Relaxed structures: ZrTiFe2Ir2Al2

One point defect at a time was put into ZrTiFe2Ir2Al2: Ir-on-Al antisite (site 1 of 2); Ir vacancy. The perfect cell has 32 atoms. Its lattice was held, and the atoms relaxed.

A neutral Ir-on-Al antisite (site 1 of 2) in ZrTiFe2Ir2Al2 (P-4m2), 32-atom cell, spin-polarized, relaxed in r2SCAN (doubtful):
{"group": "I-4m2", "cell": {"a": 8.568, "c": 12.169}, "sites": [["Al", "2c", 0, 0.5, 0.25], ["Al", "4e", 0, 0, 0.2487], ["Al", "8g", 0.25, 0.25, 0.5], ["Fe", "8i", 0, 0.2497, 0.1212], ["Fe", "8i", 0, 0.2523, 0.6181], ["Ir", "2d", 0, 0.5, 0.75], ["Ir", "8i", 0, 0.2447, 0.8852], ["Ir", "8i", 0, 0.2491, 0.3791], ["Ti", "2a", 0, 0, 0], ["Ti", "2b", 0, 0, 0.5], ["Ti", "4f", 0, 0.5, 0.5001], ["Zr", "8h", 0.246, 0.254, 0.75]]}

A neutral Ir-on-Al antisite (site 1 of 2) in ZrTiFe2Ir2Al2 (P-4m2), 32-atom cell, spin-polarized, relaxed in PBEsol (doubtful):
{"group": "I-4m2", "cell": {"a": 8.526, "c": 12.106}, "sites": [["Al", "2b", 0, 0, 0.5], ["Al", "4f", 0, 0.5, 0.0006], ["Al", "8h", 0.249, 0.251, 0.75], ["Fe", "8i", 0, 0.2486, 0.8659], ["Fe", "8i", 0, 0.2506, 0.3714], ["Ir", "2a", 0, 0, 0], ["Ir", "8i", 0, 0.2513, 0.6286], ["Ir", "8i", 0, 0.2549, 0.1363], ["Ti", "2c", 0, 0.5, 0.25], ["Ti", "2d", 0, 0.5, 0.75], ["Ti", "4e", 0, 0, 0.2496], ["Zr", "8g", 0.2443, 0.2443, 0]]}

A neutral Ir-on-Al antisite (site 1 of 2) in ZrTiFe2Ir2Al2 (P-4m2), 32-atom cell, spin-polarized, relaxed in r2SCAN+rVV10 (doubtful):
{"group": "I-4m2", "cell": {"a": 8.548, "c": 12.14}, "sites": [["Al", "2b", 0, 0, 0.5], ["Al", "4f", 0, 0.5, 0.001], ["Al", "8h", 0.2499, 0.2501, 0.75], ["Fe", "8i", 0, 0.2481, 0.868], ["Fe", "8i", 0, 0.2503, 0.3711], ["Ir", "2a", 0, 0, 0], ["Ir", "8i", 0, 0.2507, 0.6292], ["Ir", "8i", 0, 0.2553, 0.1352], ["Ti", "2c", 0, 0.5, 0.25], ["Ti", "2d", 0, 0.5, 0.75], ["Ti", "4e", 0, 0, 0.2496], ["Zr", "8g", 0.246, 0.246, 0]]}

A neutral Ir vacancy in ZrTiFe2Ir2Al2 (P-4m2), 32-atom cell, relaxed in r2SCAN:
{"group": "Imm2", "cell": {"a": 8.568, "b": 8.568, "c": 12.169}, "sites": [["Al", "4c", 0.2456, 0.5, 0.4971], ["Al", "4c", 0.2494, 0, 0.4996], ["Al", "4d", 0, 0.2557, 0.7526], ["Al", "4d", 0, 0.2572, 0.2526], ["Fe", "2a", 0, 0, 0.3795], ["Fe", "2a", 0, 0, 0.8834], ["Fe", "2b", 0, 0.5, 0.3783], ["Fe", "2b", 0, 0.5, 0.8806], ["Fe", "8e", 0.2473, 0.2471, 0.1192], ["Ir", "2a", 0, 0, 0.119], ["Ir", "2b", 0, 0.5, 0.1213], ["Ir", "2b", 0, 0.5, 0.6191], ["Ir", "8e", 0.2487, 0.2514, 0.3799], ["Ti", "4d", 0, 0.236, 0.5084], ["Ti", "4d", 0, 0.2494, 0.0008], ["Zr", "4c", 0.2294, 0, 0.7408], ["Zr", "4c", 0.2472, 0, 0.2495]]}

A neutral Ir vacancy in ZrTiFe2Ir2Al2 (P-4m2), 32-atom cell, relaxed in PBEsol:
{"group": "Imm2", "cell": {"a": 8.526, "b": 8.526, "c": 12.106}, "sites": [["Al", "4c", 0.2459, 0.5, 0.4971], ["Al", "4c", 0.2478, 0, 0.5001], ["Al", "4d", 0, 0.2551, 0.7521], ["Al", "4d", 0, 0.2568, 0.2524], ["Fe", "2a", 0, 0, 0.3789], ["Fe", "2a", 0, 0, 0.8833], ["Fe", "2b", 0, 0.5, 0.3786], ["Fe", "2b", 0, 0.5, 0.881], ["Fe", "8e", 0.2472, 0.247, 0.1192], ["Ir", "2a", 0, 0, 0.1191], ["Ir", "2b", 0, 0.5, 0.1215], ["Ir", "2b", 0, 0.5, 0.6188], ["Ir", "8e", 0.2484, 0.2515, 0.3798], ["Ti", "4d", 0, 0.2339, 0.5091], ["Ti", "4d", 0, 0.2498, 0.0006], ["Zr", "4c", 0.2292, 0, 0.7404], ["Zr", "4c", 0.2477, 0, 0.2496]]}

A neutral Ir vacancy in ZrTiFe2Ir2Al2 (P-4m2), 32-atom cell, relaxed in r2SCAN+rVV10:
{"group": "Imm2", "cell": {"a": 8.548, "b": 8.548, "c": 12.14}, "sites": [["Al", "4c", 0.2456, 0.5, 0.4971], ["Al", "4c", 0.2492, 0, 0.4997], ["Al", "4d", 0, 0.2556, 0.7524], ["Al", "4d", 0, 0.2573, 0.2526], ["Fe", "2a", 0, 0, 0.3794], ["Fe", "2a", 0, 0, 0.8834], ["Fe", "2b", 0, 0.5, 0.3782], ["Fe", "2b", 0, 0.5, 0.8806], ["Fe", "8e", 0.2472, 0.247, 0.1193], ["Ir", "2a", 0, 0, 0.119], ["Ir", "2b", 0, 0.5, 0.1214], ["Ir", "2b", 0, 0.5, 0.6191], ["Ir", "8e", 0.2487, 0.2514, 0.3799], ["Ti", "4d", 0, 0.2356, 0.5086], ["Ti", "4d", 0, 0.2495, 0.0007], ["Zr", "4c", 0.2291, 0, 0.7406], ["Zr", "4c", 0.2473, 0, 0.2496]]}
